Crystal record: CoNi5 (P-62m)

CoNi5 was derived from MnNi5 (P-62m) by replacing Mn by Co.

How was it computed?
PBEsol: plane-wave DFT (our DFT code), gave the structure
PET-OMat-S: machine-learned potential, relaxed for itself
r2SCAN: meta-GGA DFT (our DFT code), relaxed for itself

Computing times, on virtual CPUs of a shared AMD EPYC server
Method | k-points | One run
PBEsol (our DFT code) | 9×9×9 | 70 s on 1 CPU
HLE17 (VASP) | 9×9×9 | not given
r2SCAN (our DFT code) | 9×9×9 | 62 s on 1 CPU
PET-OMat-S | n/a | under 1 s on 1 CPU
PBEsol+DMFT (w2dynamics) | 16×18×18 | not given
One run is the wall time to compute the 6-atom cell from scratch, at fixed geometry with those k-points, plus any analysis of its bands, orbitals and charges, which differs between methods. DMFT's k-points and times are for primitive cells, which can have fewer atoms, and one run covers its bands and all the iterations of its loop.

The density of states is a broadened average over interpolated bands, and can be 20% or more from the value at the Fermi level itself. Bulk CoNi5 was computed with parallel spins. At its relaxed geometry under PBEsol, the lower of two antiparallel starts ends about 50 meV per magnetic atom higher, and no other order was tried.

What does the calculation predict?
Property | PBEsol | PET-OMat-S | r2SCAN
Formation energy (eV/atom) | 0.012 | 0.011 | 0.021
Spin moment per atom (μB) | 0.82 | n/a | 0.92
Volume per atom (Å³) | 10.41 | 10.81 | 10.54
Bulk modulus (GPa) | 232 | 197 | 224
Density of states at E_F (states/eV per atom) | 1.49 | n/a | 1.32
Shear modulus (GPa) | 96 | 85 | 88
Debye temperature from elasticity (K) | 488 | 462 | 469
Highest phonon at Γ (cm⁻¹) | 307 | 291 | 290

It has no band gap in PBEsol, and the states at the Fermi level are mainly Ni d. LDA in the program GPAW has no result, as it didn't converge within the allowed steps. Dynamical mean-field theory (PBEsol+DMFT in w2dynamics; U = 7.3 eV and J = 0.88 eV on Co d; U = 8.5 eV and J = 0.93 eV on Ni d) describes the paramagnet at 600 K. Such results depend on U and J. The paramagnet is a metal whose quasiparticles are damped, so its mass enhancement is rough. It has a mass enhancement of 2.5 and unscreened d moments of up to 1.3 μB.

What is known of its stability?
At 0 K, PBEsol finds no imaginary vibration at the zone centre.

Where are the atoms?
{"space_group": "P-62m (No. 189)", "abc_angstrom": [4.244, 4.244, 4.004], "angles": [90, 90, 120], "sites": [["Co", "1a", 0, 0, 0], ["Ni", "2c", 0.3333, 0.6667, 0], ["Ni", "3g", 0, 0.3325, 0.5]]}